Crystal record: Co2Ag3Ru (P2/m)

This crystal was built from Co2Ag3Cu (P2/m; itself made from Ag by substitution) by replacing Cu by Ru.

How was it computed?
Structure relaxed by PBEsol in the program VASP. Relaxed separately: the machine-learned potential PET-OMat-S.

Computing times, on virtual CPUs of a shared server
Method | k-points | One run
PBEsol (VASP) | 8×14×6 | 3 min on 8 CPUs
PET-OMat-S | n/a | under 1 s on 1 CPU
One run is the wall time to compute the 6-atom cell from scratch, at fixed geometry with those k-points, plus any analysis of its bands, orbitals and charges, which differs between methods.

The density of states is a broadened average over interpolated bands, and can be 20% or more from the value at the Fermi level itself. Bulk Co2Ag3Ru was computed with parallel spins. At its relaxed geometry under PBEsol, one antiparallel start ends about 20 meV per magnetic atom higher, and no other order was tried.

Where are the atoms?
{"space_group": "P2/m (No. 10)", "abc_angstrom": [4.8, 2.679, 6.619], "angles": [90, 93.47, 90], "sites": [["Co", "2n", 0.1523, 0.5, 0.3096], ["Ru", "1a", 0, 0, 0], ["Ag", "2m", 0.3204, 0, 0.648], ["Ag", "1e", 0.5, 0.5, 0]]}

What does the calculation predict?
Formation energy (eV/atom): PBEsol gives 0.460, PET-OMat-S gives 0.447
Spin moment per atom (μB): PBEsol gives 0.65
Volume per atom (Å³): PBEsol gives 14.16, PET-OMat-S gives 15.09
Bulk modulus (GPa): PET-OMat-S gives 118
Density of states at E_F (states/eV per atom): PBEsol gives 1.08

It has no band gap in PBEsol, and the states at the Fermi level are mainly Co d and Ru d.

What is known of its stability?
At 0 K, PET-OMat-S finds no imaginary vibration in a supercell of 24 atoms. In PBEsol it is unstable against its elements.